In2Ga2PSb3 (P3m1)

The starting structure is that of GaSb (P6_3mc), with 1/2 of the Ga replaced by In and 1/4 of the Sb replaced by P in one ordered arrangement.

Method
We optimised the atoms and lattice with plane-wave PBEsol in VASP, keeping the symmetry. For comparison we relaxed it with the machine-learned potential PET-OMAD-S.

Computing times, on virtual CPUs of a shared server
Method | k-points | One run
PBEsol (VASP) | 7×7×2 | 3.3 min on 1 CPU
PET-OMAD-S | n/a | under 1 s on 1 CPU
One run is the wall time to compute the 8-atom cell from scratch, at fixed geometry with those k-points, plus any analysis of its bands, orbitals and charges, which differs between methods.

The formation energy's elemental references include orthorhombic P.

Structure
The crystal is trigonal (P3m1). Its primitive cell in fractional coordinates:
a, b, c = 4.339, 4.339, 14.322 Å; α, β, γ = 90°, 90°, 120°
P 0.3333 0.6667 0.682
Ga 0.3333 0.6667 0.9939
Ga 0.3333 0.6667 0.516
In 0.6667 0.3333 0.2579
In 0.6667 0.3333 0.7347
Sb 0.6667 0.3333 0.4537
Sb 0.3333 0.6667 0.1787
Sb 0.6667 0.3333 0.9329

Properties
Method | Formation energy (eV/atom) | Volume per atom (Å³) | Bulk modulus (GPa)
PBEsol | −0.097 | 29.19 | n/a
PET-OMAD-S | −0.109 | 29.12 | 49

It has no band gap in PBEsol.

Stability
At 0 K, PET-OMAD-S finds no imaginary vibration in a supercell of 32 atoms.